Relaxed structures: In6P4SbAs

One point defect at a time was put into In6P4SbAs: In vacancy (next to 1 As, 2 P and 1 Sb); In vacancy (next to 4 P). The perfect cell has 24 atoms. Its lattice was held, and the atoms relaxed.

A neutral In vacancy (next to 1 As, 2 P and 1 Sb) in In6P4SbAs (C222), 24-atom cell, relaxed in r2SCAN:
23
Lattice="-0.0004 0 -8.5535 -8.5535 0 -0.0004 2.1385 9.0655 2.1385" pbc="T T T"
In -6.609 3.113 -6.778
In -2.323 2.762 -6.538
P -4.38 7.494 -6.465
P -4.503 1.387 -6.436
P -0.094 1.426 -6.418
P -0.034 7.5 -6.399
In -2.193 8.941 -6.395
In 2.046 9.003 -6.375
As -6.506 4.465 -4.328
Sb -2.195 4.46 -4.307
In -4.432 6.087 -4.231
In 0.019 6.161 -4.197
In -6.514 2.749 -2.337
P -4.354 1.383 -2.095
P -0.129 1.432 -2.076
P -4.357 7.58 -2.066
In -2.144 8.994 -2.138
In 2.013 9.043 -2.123
In -2.266 2.924 -2.007
P -0.027 7.474 -1.992
Sb -4.687 5.956 -0.004
As -2.255 4.593 0.054
In 0.239 5.809 0.126

A neutral In vacancy (next to 1 As, 2 P and 1 Sb) in In6P4SbAs (C222), 24-atom cell, relaxed in PBEsol (doubtful: it relaxed to a cell whose proportions differ from the given one's by over 8%):
23
Lattice="0.0003 0 -8.5117 -8.5117 0 0.0003 2.1278 9.0214 2.1278" pbc="T T T"
In -6.547 3.085 -6.733
In -2.304 2.747 -6.513
P -4.476 1.373 -6.409
P -0.08 1.428 -6.394
P -4.365 7.449 -6.433
P -0.033 7.459 -6.379
In -2.186 8.89 -6.376
In 2.038 8.958 -6.349
As -6.469 4.438 -4.309
Sb -2.181 4.435 -4.288
In -4.409 6.064 -4.209
In 0.024 6.132 -4.185
In -6.487 2.772 -2.265
P -4.342 1.381 -2.085
P -0.132 1.428 -2.065
In -2.149 8.949 -2.122
In 2.014 9.008 -2.115
In -2.258 2.905 -1.995
P -0.025 7.448 -1.991
P -4.345 7.532 -2.049
Sb -4.696 5.894 0.003
As -2.24 4.577 0.053
In 0.245 5.796 0.101

A neutral In vacancy (next to 4 P) in In6P4SbAs (C222), 24-atom cell, relaxed in r2SCAN:
23
Lattice="-0.0004 0 -8.5535 -8.5535 0 -0.0004 2.1385 9.0655 2.1385" pbc="T T T"
P 0.024 1.322 -6.456
In -2.058 2.791 -6.499
P -4.277 1.472 -6.417
P -4.304 7.684 -6.419
P 0.04 7.744 -6.44
In -2.16 9.052 -6.398
In -6.481 2.829 -6.323
In 0.084 6.274 -4.358
In -4.252 0 -4.302
In -0.018 0.014 -4.255
As -6.431 4.546 -4.273
Sb -2.127 4.533 -4.288
In -4.381 6.247 -4.313
In -6.463 2.842 -2.212
P -4.285 1.44 -2.147
P 0.003 1.382 -2.112
P -4.269 7.625 -2.13
P 0.002 7.594 -2.139
In -2.103 2.819 -2.035
Sb -6.425 4.533 0.009
As -2.143 4.52 0.015
In -4.203 6.224 0.047
In -0.092 6.236 0.065

A neutral In vacancy (next to 4 P) in In6P4SbAs (C222), 24-atom cell, relaxed in PBEsol (doubtful: it relaxed to a cell whose proportions differ from the given one's by over 8%):
23
Lattice="0.0003 0 -8.5117 -8.5117 0 0.0003 2.1278 9.0214 2.1278" pbc="T T T"
P 0.021 1.254 -6.5
In -2.035 2.751 -6.467
P -4.26 1.461 -6.393
P -4.349 7.698 -6.389
P 0.117 7.768 -6.404
In -2.147 8.97 -6.366
In -6.473 2.788 -6.298
In -4.232 0 -4.279
As -6.411 4.511 -4.256
Sb -2.109 4.511 -4.274
In -4.366 6.223 -4.31
In 0.084 6.271 -4.348
In -0.018 0.052 -4.237
In -6.445 2.805 -2.199
P -4.259 1.431 -2.128
P -4.255 7.59 -2.125
P 0.01 7.561 -2.124
P 0.006 1.324 -2.035
In -2.074 2.798 -2.018
Sb -6.392 4.511 0.008
As -2.127 4.511 0.028
In -4.185 6.216 0.061
In -0.086 6.234 0.09
